Relaxed structures: HoRu2Si2

Films of HoRu2Si2 with (100) faces were cut to different thicknesses. Each has the bulk's composition, and bare surfaces. The in-plane lattice was held at the bulk's, and all atoms relaxed.

HoRu2Si2 (I4/mmm), spin-polarized, relaxed in PBEsol:
{"group": "I4/mmm", "cell": {"a": 4.14, "c": 9.484}, "sites": [["Ho", "2a", 0, 0, 0], ["Ru", "4d", 0, 0.5, 0.25], ["Si", "4e", 0, 0, 0.3685]]}

HoRu2Si2 (I4/mmm), spin-polarized, relaxed in r2SCAN:
{"group": "I4/mmm", "cell": {"a": 4.157, "c": 9.496}, "sites": [["Ho", "2a", 0, 0, 0], ["Ru", "4d", 0, 0.5, 0.25], ["Si", "4e", 0, 0, 0.368]]}

The (100) surface of HoRu2Si2 (I4/mmm), 4.1 Å film, spin-polarized, relaxed in PBEsol:
10
Lattice="9.4844 0 0 0 4.1402 0 0 0 15.0701" pbc="T T F"
Si 1.302 2.07 6.429
Si 8.183 2.07 6.429
Ru 2.38 0 6.562
Ru 7.104 0 6.562
Ho 4.742 2.07 6.747
Ho 0 0 8.323
Ru 2.362 2.07 8.508
Ru 7.123 2.07 8.508
Si 3.44 0 8.641
Si 6.044 0 8.641

The (100) surface of HoRu2Si2 (I4/mmm), 4.1 Å film, spin-polarized, relaxed in r2SCAN:
10
Lattice="9.4947 0 0 0 4.1576 0 0 0 15.0701" pbc="T T F"
Si 1.321 2.079 6.424
Si 8.174 2.079 6.424
Ru 2.373 0 6.554
Ru 7.122 0 6.554
Ho 4.747 2.079 6.765
Ho 0 0 8.305
Ru 2.374 2.079 8.516
Ru 7.12 2.079 8.516
Si 3.426 0 8.647
Si 6.068 0 8.647
